Relaxed structures: IrPt2Al3

In IrPt2Al3, one Al atom in 12 (next to 4 Al, 2 Ir and 6 Pt) was replaced by Zn or Ge. All runs used one cell of 24 atoms, in which the atoms and the lattice relaxed.

IrPt2Al3 (Fmmm), relaxed in r2SCAN:
{"group": "Fmmm", "cell": {"a": 5.689, "b": 5.693, "c": 20.998}, "sites": [["Al", "8e", 0.25, 0.25, 0], ["Al", "16j", 0.25, 0.25, 0.1632], ["Ir", "8i", 0, 0, 0.0792], ["Pt", "8i", 0, 0, 0.2623], ["Pt", "8i", 0, 0, 0.4173]]}

IrPt2Al3 (Fmmm), relaxed in PBEsol:
{"group": "Fmmm", "cell": {"a": 5.674, "b": 5.677, "c": 20.96}, "sites": [["Al", "8e", 0.25, 0.25, 0], ["Al", "16j", 0.25, 0.25, 0.1636], ["Ir", "8i", 0, 0, 0.0796], ["Pt", "8i", 0, 0, 0.2611], ["Pt", "8i", 0, 0, 0.4171]]}

IrPt2Al3 (Fmmm), relaxed in r2SCAN+SOC:
{"group": "Fmmm", "cell": {"a": 5.681, "b": 5.683, "c": 21.01}, "sites": [["Al", "8e", 0.25, 0.25, 0], ["Al", "16j", 0.25, 0.25, 0.1633], ["Ir", "8i", 0, 0, 0.0791], ["Pt", "8i", 0, 0, 0.2619], ["Pt", "8i", 0, 0, 0.4171]]}

IrPt2Al3 (Fmmm), relaxed in HSE06:
{"group": "Fmmm", "cell": {"a": 5.679, "b": 5.682, "c": 20.971}, "sites": [["Al", "8e", 0.25, 0.25, 0], ["Al", "16j", 0.25, 0.25, 0.1629], ["Ir", "8i", 0, 0, 0.0784], ["Pt", "8i", 0, 0, 0.2626], ["Pt", "8i", 0, 0, 0.4168]]}

Zn substituting for Al (next to 4 Al, 2 Ir and 6 Pt) in IrPt2Al3 (Fmmm), 1 in 12, relaxed in r2SCAN:
24
Lattice="-4.028 4.032 0 -4.0281 -4.0321 0 -2.0141 -2.016 10.4236" pbc="T T T"
Al -4.028 2.016 0.001
Ir -4.028 -4.031 1.675
Pt -6.041 -2.017 1.722
Pt -2.015 -2.015 1.722
Ir -4.028 -0.001 1.675
Al -4.028 -2.016 3.43
Al -6.042 0 3.41
Al -2.014 0 3.413
Al -4.028 2.016 3.414
Pt -6.057 -2.015 5.003
Pt -6.027 2.015 5.003
Pt -4.029 -3.994 5.381
Pt -4.028 -0.038 5.381
Al -6.042 -4.032 7.017
Zn -8.056 -2.016 6.984
Al -4.028 -2.016 7.026
Al -6.042 0 7.018
Pt -8.056 -0.004 8.705
Pt -4.028 0.004 8.705
Ir -6.028 -2.016 8.788
Ir -2.028 -2.016 8.788
Al -6.042 -4.032 10.422
Al -8.056 -2.016 10.416
Al -4.028 -2.016 10.407

Zn substituting for Al (next to 4 Al, 2 Ir and 6 Pt) in IrPt2Al3 (Fmmm), 1 in 12, relaxed in PBEsol:
24
Lattice="-4.0157 4.0187 0 -4.0158 -4.0188 0 -2.0079 -2.0094 10.4113" pbc="T T T"
Al -4.016 2.009 0.001
Ir -4.016 -4.018 1.68
Pt -6.023 -2.011 1.724
Pt -2.009 -2.008 1.724
Ir -4.016 -0.001 1.68
Al -4.016 -2.009 3.431
Al -6.024 0 3.412
Al -2.008 0 3.415
Al -4.016 2.009 3.417
Pt -6.037 -2.009 5.021
Pt -6.01 2.008 5.021
Pt -4.016 -3.986 5.353
Pt -4.015 -0.033 5.353
Al -6.024 -4.019 7.002
Zn -8.032 -2.01 6.974
Al -4.016 -2.009 7.011
Al -6.024 0 7.003
Pt -8.031 -0.005 8.689
Pt -4.016 0.004 8.689
Ir -6.011 -2.009 8.769
Ir -2.02 -2.009 8.769
Al -6.024 -4.019 10.41
Al -8.032 -2.01 10.404
Al -4.016 -2.009 10.394

Zn substituting for Al (next to 4 Al, 2 Ir and 6 Pt) in IrPt2Al3 (Fmmm), 1 in 12, relaxed in HSE06:
24
Lattice="-4.0182 4.0244 0 -4.0184 -4.0245 0 -2.0092 -2.0123 10.4336" pbc="T T T"
Al -4.018 -2.012 -0.001
Al -4.018 2.012 0.002
Ir -4.018 -4.023 1.662
Pt -6.027 -2.013 1.729
Pt -2.01 -2.011 1.729
Ir -4.019 -0.002 1.662
Al -4.018 -2.012 3.423
Al -6.027 0 3.405
Al -2.009 0 3.408
Al -4.018 2.012 3.409
Pt -6.045 -2.011 4.99
Pt -6.01 2.011 4.99
Pt -4.019 -3.978 5.396
Pt -4.018 -0.046 5.396
Al -6.028 -4.025 7.033
Zn -8.037 -2.012 6.994
Al -4.018 -2.012 7.044
Al -6.027 0 7.033
Pt -8.036 -0.001 8.712
Pt -4.018 0.001 8.712
Ir -6.011 -2.012 8.815
Ir -2.026 -2.012 8.815
Al -8.037 -2.012 10.422
Al -4.018 -2.012 10.421

Ge substituting for Al (next to 4 Al, 2 Ir and 6 Pt) in IrPt2Al3 (Fmmm), 1 in 12, relaxed in r2SCAN:
24
Lattice="-4.0161 4.0181 0 -4.0154 -4.0173 0 -2.0077 -2.0087 10.6397" pbc="T T T"
Al -4.016 -2.008 0.014
Al -6.024 0.001 0.027
Al -2.008 0 0.009
Al -4.016 2.009 0.012
Ir -4.017 -4.018 1.681
Pt -6.026 -2.011 1.741
Pt -2.005 -2.006 1.741
Ir -4.014 0.001 1.681
Al -4.016 -2.008 3.434
Al -6.024 0.001 3.444
Al -2.008 0 3.451
Al -4.016 2.009 3.456
Pt -5.981 -2.006 4.971
Pt -2.05 -2.011 4.971
Pt -8.033 -0.029 5.637
Pt -4.014 0.03 5.637
Al -6.023 -4.017 7.182
Ge -8.031 -2.008 7.197
Al -4.016 -2.008 7.161
Al -6.024 0.001 7.179
Ir -6.055 -2.008 8.911
Ir -5.992 2.009 8.911
Pt -4.016 -3.98 8.973
Pt -4.015 -0.037 8.973

Ge substituting for Al (next to 4 Al, 2 Ir and 6 Pt) in IrPt2Al3 (Fmmm), 1 in 12, relaxed in PBEsol:
24
Lattice="-4.0079 4.0072 0 -4.0072 -4.0066 0 -2.0036 -2.0033 10.6023" pbc="T T T"
Al -4.007 -2.003 0.014
Al -6.011 0 0.023
Al -2.004 0 0.011
Al -4.008 2.004 0.012
Ir -4.008 -4.007 1.685
Pt -6.013 -2.005 1.742
Pt -2.002 -2.001 1.742
Ir -4.007 0.001 1.685
Al -4.007 -2.003 3.437
Al -6.011 0 3.444
Al -2.004 0 3.449
Al -4.008 2.004 3.455
Pt -5.974 -2.001 4.987
Pt -2.041 -2.005 4.987
Pt -8.016 -0.025 5.583
Pt -4.006 0.026 5.583
Al -6.011 -4.006 7.143
Al -4.007 -2.003 7.128
Al -6.011 0 7.141
Ge -8.015 -2.003 7.162
Pt -4.007 -3.971 8.937
Ir -6.04 -2.003 8.867
Pt -4.007 -0.035 8.937
Ir -5.983 2.003 8.867

Ge substituting for Al (next to 4 Al, 2 Ir and 6 Pt) in IrPt2Al3 (Fmmm), 1 in 12, relaxed in r2SCAN+SOC:
24
Lattice="-4.0115 4.0122 0 -4.011 -4.0117 0 -2.0055 -2.0059 10.6359" pbc="T T T"
Al -4.011 -2.006 0.014
Al -6.017 0 0.028
Al -2.006 0 0.01
Al -4.011 2.006 0.013
Ir -4.012 -4.012 1.68
Pt -6.019 -2.008 1.745
Pt -2.003 -2.004 1.745
Ir -4.01 0.001 1.68
Al -4.011 -2.006 3.437
Al -6.017 0 3.447
Al -2.006 0 3.453
Al -4.011 2.006 3.459
Pt -5.974 -2.004 4.983
Pt -2.048 -2.008 4.983
Pt -8.024 -0.031 5.622
Pt -4.01 0.032 5.622
Al -6.017 -4.012 7.174
Ge -8.022 -2.005 7.192
Al -4.011 -2.006 7.155
Al -6.017 0 7.172
Ir -6.048 -2.005 8.908
Ir -5.986 2.006 8.908
Pt -4.011 -3.975 8.965
Pt -4.011 -0.036 8.965

Ge substituting for Al (next to 4 Al, 2 Ir and 6 Pt) in IrPt2Al3 (Fmmm), 1 in 12, relaxed in HSE06:
24
Lattice="-4.0112 4.0115 0 -4.011 -4.0113 0 -2.0055 -2.0057 10.6073" pbc="T T T"
Al -4.011 -2.006 0.013
Al -6.017 0 0.029
Al -2.006 0 0.004
Al -4.011 2.006 0.013
Ir -4.013 -4.011 1.652
Ir -4.009 0 1.652
Pt -6.019 -2.008 1.754
Pt -2.003 -2.003 1.754
Al -4.011 -2.006 3.422
Al -6.017 0 3.43
Al -2.006 0 3.438
Al -4.011 2.006 3.44
Pt -5.976 -2.003 4.962
Pt -2.046 -2.008 4.962
Pt -8.024 -0.031 5.624
Pt -4.009 0.031 5.624
Al -4.011 -2.006 7.141
Al -6.017 -4.011 7.163
Ge -8.022 -2.006 7.184
Al -6.017 0 7.16
Pt -4.011 -3.984 8.903
Ir -6.041 -2.005 8.924
Pt -4.011 -0.027 8.903
Ir -5.993 2.005 8.924
